Relaxed structures: VPO4F

One point defect at a time was put into VPO4F: P vacancy; P-on-V antisite (site 2 of 2). The perfect cell has 28 atoms. Its lattice was held, and the atoms relaxed.

VPO4F (P-1), spin-polarized, relaxed in r2SCAN:
{"group": "P-1", "cell": {"a": 5.105, "b": 5.131, "c": 7.236, "alpha": 108.12, "beta": 109.44, "gamma": 94.57}, "sites": [["F", "2i", 0.3201, 0.1516, 0.2652], ["O", "2i", 0.1606, 0.2666, 0.9106], ["O", "2i", 0.1746, 0.6621, 0.4102], ["O", "2i", 0.1868, 0.7431, 0.8875], ["O", "2i", 0.3441, 0.3701, 0.659], ["P", "2i", 0.1221, 0.4237, 0.7607], ["V", "1a", 0, 0, 0], ["V", "1h", 0.5, 0.5, 0.5]]}

VPO4F (P-1), spin-polarized, relaxed in PBEsol:
{"group": "P-1", "cell": {"a": 5.13, "b": 5.139, "c": 7.253, "alpha": 108.17, "beta": 109.24, "gamma": 95.3}, "sites": [["F", "2i", 0.3186, 0.1557, 0.2618], ["O", "2i", 0.155, 0.2639, 0.9087], ["O", "2i", 0.1845, 0.6634, 0.4079], ["O", "2i", 0.1863, 0.7445, 0.8877], ["O", "2i", 0.3322, 0.3661, 0.6532], ["P", "2i", 0.1163, 0.4234, 0.7592], ["V", "1a", 0, 0, 0], ["V", "1h", 0.5, 0.5, 0.5]]}

VPO4F (P-1), spin-polarized, relaxed in r2SCAN+rVV10:
{"group": "P-1", "cell": {"a": 5.071, "b": 5.094, "c": 7.196, "alpha": 107.99, "beta": 109.79, "gamma": 94.27}, "sites": [["F", "2i", 0.3212, 0.148, 0.2671], ["O", "2i", 0.1623, 0.2728, 0.9162], ["O", "2i", 0.1698, 0.6622, 0.4134], ["O", "2i", 0.192, 0.7472, 0.8857], ["O", "2i", 0.3533, 0.3664, 0.6632], ["P", "2i", 0.1274, 0.4255, 0.7618], ["V", "1a", 0, 0, 0], ["V", "1h", 0.5, 0.5, 0.5]]}

A neutral P vacancy in VPO4F (P-1), 28-atom cell, spin-polarized, relaxed in r2SCAN:
27
Lattice="-4.6898 -5.1203 0.0166 2.7222 -2.4482 6.3575 -2.797 2.6603 6.3787" pbc="T T T"
F -3.718 -4.87 1.65
O -2.446 -2.623 2.072
V -3.647 -3.852 3.281
O -2.624 0.217 3.575
O -1.969 -4.664 3.671
O -4.441 -4.914 4.094
F -3.294 -2.594 4.681
P -0.988 -4.785 4.833
O -1.277 -6.028 5.67
O -1.08 -3.533 5.701
O -6.011 -3.385 5.774
O -1.462 -0.965 5.854
V -7.244 -2.62 6.315
V -2.283 -2.202 6.289
O -3.365 -4.009 7.05
O -3.719 -1.344 7.022
O 1.278 -1.291 7.027
O -3.536 1.183 7.065
P -3.489 -5.192 7.984
F -1.527 -2.326 8.035
P -3.83 -0.073 7.961
O -0.174 -0.024 8.646
O -2.366 -5.264 9.032
O -2.758 -0.19 9.013
V -1.13 -1.309 9.644
O -2.353 -2.275 10.669
F -0.966 -0.093 11.109

A neutral P vacancy in VPO4F (P-1), 28-atom cell, spin-polarized, relaxed in PBEsol:
27
Lattice="-4.6806 -5.0934 0.0333 2.7506 -2.4869 6.3758 -2.8277 2.6585 6.3807" pbc="T T T"
F -3.723 -4.845 1.687
O -2.363 -2.594 2.201
V -3.706 -3.849 3.317
O -2.645 0.187 3.635
O -2.037 -4.698 3.714
O -4.55 -4.879 4.127
F -3.323 -2.6 4.723
P -0.991 -4.775 4.827
O -1.186 -6.037 5.682
O -1.085 -3.527 5.711
O -6.047 -3.341 5.857
O -1.503 -0.995 5.934
V -7.309 -2.553 6.338
V -2.33 -2.254 6.341
O 1.374 -1.397 7.031
O -3.6 1.165 7.032
O -3.331 -3.968 7.093
O -3.765 -1.366 7.076
P -3.41 -5.229 7.915
P -3.812 -0.068 7.969
F -1.517 -2.36 8.074
O -0.11 -0.134 8.619
O -2.276 -5.271 9.001
O -2.688 -0.118 8.987
V -1.068 -1.339 9.63
O -2.403 -2.22 10.613
F -0.933 -0.111 11.096

A neutral P vacancy in VPO4F (P-1), 28-atom cell, spin-polarized, relaxed in r2SCAN+rVV10:
27
Lattice="-4.6727 -5.0978 0.0185 2.6825 -2.4127 6.3066 -2.787 2.6463 6.3502" pbc="T T T"
F -3.723 -4.886 1.669
O -2.48 -2.598 2.045
V -3.645 -3.844 3.275
O -2.563 0.239 3.548
O -1.952 -4.635 3.64
O -4.41 -4.899 4.127
F -3.286 -2.552 4.637
P -0.976 -4.737 4.809
O -1.056 -3.464 5.646
O -1.284 -5.957 5.673
O -5.971 -3.36 5.74
O -1.495 -0.908 5.852
V -7.212 -2.611 6.287
V -2.292 -2.174 6.25
O -3.36 -3.991 6.963
O -3.748 -1.36 6.993
O 1.225 -1.289 6.962
O -3.536 1.16 7.001
P -3.52 -5.157 7.91
P -3.852 -0.076 7.915
F -1.545 -2.325 7.997
O -0.234 0.013 8.548
O -2.421 -5.242 8.982
O -2.787 -0.184 8.977
V -1.137 -1.282 9.578
O -2.328 -2.263 10.628
F -0.972 -0.04 11.02

A neutral P-on-V antisite (site 2 of 2) in VPO4F (P-1), 28-atom cell, spin-polarized, relaxed in r2SCAN:
{"group": "P-1", "cell": {"a": 6.943, "b": 7.336, "c": 7.456, "alpha": 61.11, "beta": 89.56, "gamma": 89.86}, "sites": [["F", "2i", 0.1252, 0.0323, 0.2137], ["F", "2i", 0.37, 0.474, 0.3271], ["O", "2i", 0.0194, 0.6563, 0.7399], ["O", "2i", 0.0395, 0.2908, 0.8017], ["O", "2i", 0.2295, 0.0933, 0.5389], ["O", "2i", 0.251, 0.9574, 0.916], ["O", "2i", 0.2724, 0.42, 0.9738], ["O", "2i", 0.2961, 0.5615, 0.5889], ["O", "2i", 0.4751, 0.2462, 0.6741], ["O", "2i", 0.4885, 0.1234, 0.2639], ["P", "1h", 0.5, 0.5, 0.5], ["P", "2i", 0.1545, 0.4784, 0.778], ["P", "2i", 0.3678, 0.0396, 0.7173], ["V", "1a", 0, 0, 0], ["V", "2i", 0.2368, 0.2418, 0.2553]]}

A neutral P-on-V antisite (site 2 of 2) in VPO4F (P-1), 28-atom cell, spin-polarized, relaxed in PBEsol:
{"group": "P-1", "cell": {"a": 6.917, "b": 7.376, "c": 7.468, "alpha": 118.51, "beta": 90.1, "gamma": 90.01}, "sites": [["F", "2i", 0.1294, 0.0281, 0.3259], ["F", "2i", 0.3794, 0.4621, 0.2109], ["O", "2i", 0.0148, 0.3779, 0.2613], ["O", "2i", 0.0204, 0.2528, 0.6725], ["O", "2i", 0.2075, 0.9427, 0.5891], ["O", "2i", 0.2292, 0.0786, 0.9739], ["O", "2i", 0.2478, 0.5386, 0.915], ["O", "2i", 0.2702, 0.409, 0.5381], ["O", "2i", 0.4646, 0.2135, 0.8037], ["O", "2i", 0.4869, 0.8483, 0.7375], ["P", "1b", 0, 0, 0.5], ["P", "2i", 0.1312, 0.4583, 0.7161], ["P", "2i", 0.3485, 0.0254, 0.7792], ["V", "1e", 0.5, 0.5, 0], ["V", "2i", 0.2621, 0.258, 0.2544]]}

A neutral P-on-V antisite (site 2 of 2) in VPO4F (P-1), 28-atom cell, spin-polarized, relaxed in r2SCAN+rVV10:
{"group": "P-1", "cell": {"a": 6.915, "b": 7.266, "c": 7.423, "alpha": 60.95, "beta": 89.61, "gamma": 89.87}, "sites": [["F", "2i", 0.1282, 0.0288, 0.2151], ["F", "2i", 0.3667, 0.4746, 0.3266], ["O", "2i", 0.0211, 0.6592, 0.7421], ["O", "2i", 0.0441, 0.2921, 0.7978], ["O", "2i", 0.2239, 0.0913, 0.5411], ["O", "2i", 0.2504, 0.9485, 0.9208], ["O", "2i", 0.277, 0.4214, 0.9731], ["O", "2i", 0.2987, 0.5699, 0.5855], ["O", "2i", 0.4696, 0.2453, 0.6784], ["O", "2i", 0.4903, 0.1255, 0.2678], ["P", "1h", 0.5, 0.5, 0.5], ["P", "2i", 0.1577, 0.4813, 0.777], ["P", "2i", 0.3646, 0.0361, 0.7189], ["V", "1a", 0, 0, 0], ["V", "2i", 0.2374, 0.2421, 0.256]]}
